Crystal record: Pd5Pt3GeSi7 (Pm)

Pd5Pt3GeSi7 was derived from Pt8GeSi7 (Pm; itself made from PtSi by substitution) by replacing 62.5% of the Pt by Pd in an ordered pattern.

VASP relaxed the cell in PBEsol, with PBE PAW potentials (Si, Ge_d, Pd, Pt), a 500 eV cutoff, Gaussian smearing of 0.1 eV. A copy was also relaxed with the machine-learned potential PET-MAD-S 1.6.

Computing times, on virtual CPUs of a shared server
Method | k-points | One run
PBEsol (VASP) | 6×4×5 | not given
SCAN (GPAW) | 6×4×5 | 10 min on 8 CPUs
PET-MAD-S 1.6 | n/a | under 1 s on 1 CPU
One run is the wall time to compute the 16-atom cell from scratch, at fixed geometry with those k-points, plus any analysis of its bands, orbitals and charges, which differs between methods.

The density of states is a broadened average over interpolated bands, and can be 20% or more from the value at the Fermi level itself.

data_Pd5Pt3GeSi7
_symmetry_space_group_name_H-M 'Pm'
_symmetry_Int_Tables_number 6
_cell_length_a 5.58
_cell_length_b 7.074
_cell_length_c 6.017
_cell_angle_alpha 90
_cell_angle_beta 90.08
_cell_angle_gamma 90
loop_
_atom_site_label
_atom_site_fract_x
_atom_site_fract_y
_atom_site_fract_z
Si1 0.6787 0.2522 0.9216
Si2 0.3181 0 0.077
Si3 0.1815 0.2483 0.5799
Si4 0.8237 0 0.4205
Si5 0.3177 0.5 0.0829
Ge1 0.8207 0.5 0.4186
Pd1 0.5011 0.2453 0.3092
Pt1 0.4993 0 0.6938
Pt2 0.0062 0.243 0.1861
Pd2 0.9966 0 0.8052
Pd3 0.4908 0.5 0.6966
Pd4 0.9982 0.5 0.8118

Formation energy (eV/atom): PBEsol gives −0.652, PET-MAD-S 1.6 gives −0.570
Volume per atom (Å³): PBEsol gives 14.84, PET-MAD-S 1.6 gives 15.04
Bulk modulus (GPa): PET-MAD-S 1.6 gives 156
Density of states within 0.4 eV of E_F (states/eV per atom): PBEsol gives 0.28

It has no band gap in PBEsol.

At 0 K, PET-MAD-S 1.6 finds no imaginary vibration at the zone centre. Its PBEsol energy of mixing from Pt8GeSi7 and Pd8GeSi7 in the Pm structure is −9 meV/atom.